Relaxed structures: Ba3SnS4

In Ba3SnS4, every S atom was replaced by O or Te. Each began in the structure of Ba3SnS4, and the atoms and the lattice relaxed within its symmetry.

Ba3SnS4 (Pmm2), relaxed in PBEsol (VASP):
{"group": "Pmm2", "cell": {"a": 4.385, "b": 12.255, "c": 4.48}, "sites": [["Ba", "1a", 0, 0, 0.9971], ["Ba", "2h", 0.5, 0.26, 0.4986], ["S", "1c", 0.5, 0, 0.4949], ["S", "1d", 0.5, 0.5, 0.3184], ["S", "2g", 0, 0.2581, 0.0014], ["Sn", "1b", 0, 0.5, 0.9708]]}

Ba3SnS4 (Pmm2), relaxed in GAM (VASP):
{"group": "Pmm2", "cell": {"a": 4.488, "b": 12.705, "c": 4.607}, "sites": [["Ba", "1a", 0, 0, 0.9877], ["Ba", "2h", 0.5, 0.2569, 0.4856], ["S", "1c", 0.5, 0, 0.4866], ["S", "1d", 0.5, 0.5, 0.3521], ["S", "2g", 0, 0.2557, 0.9892], ["Sn", "1b", 0, 0.5, 0.0051]]}

Ba3SnO4 (Pmm2), relaxed in PBEsol (VASP):
{"group": "Pmm2", "cell": {"a": 4.092, "b": 9.566, "c": 3.916}, "sites": [["Ba", "1a", 0, 0, 0.0241], ["Ba", "2h", 0.5, 0.2808, 0.5204], ["O", "1c", 0.5, 0, 0.4941], ["O", "1d", 0.5, 0.5, 0.1185], ["O", "2g", 0, 0.2723, 0.079], ["Sn", "1b", 0, 0.5, 0.9454]]}

Ba3SnTe4 (Pmm2), relaxed in PBEsol (VASP):
{"group": "Pmm2", "cell": {"a": 4.788, "b": 13.614, "c": 4.898}, "sites": [["Ba", "1a", 0, 0, 0.9825], ["Ba", "2h", 0.5, 0.2548, 0.4801], ["Sn", "1b", 0, 0.5, 0.0021], ["Te", "1c", 0.5, 0, 0.4817], ["Te", "1d", 0.5, 0.5, 0.3912], ["Te", "2g", 0, 0.2587, 0.9817]]}

Ba3SnTe4 (Pmm2), relaxed in GAM (VASP):
{"group": "Pmm2", "cell": {"a": 4.967, "b": 14.188, "c": 5.111}, "sites": [["Ba", "1a", 0, 0, 0.9798], ["Ba", "2h", 0.5, 0.2542, 0.4748], ["Sn", "1b", 0, 0.5, 0.0251], ["Te", "1c", 0.5, 0, 0.479], ["Te", "1d", 0.5, 0.5, 0.3942], ["Te", "2g", 0, 0.2563, 0.9767]]}
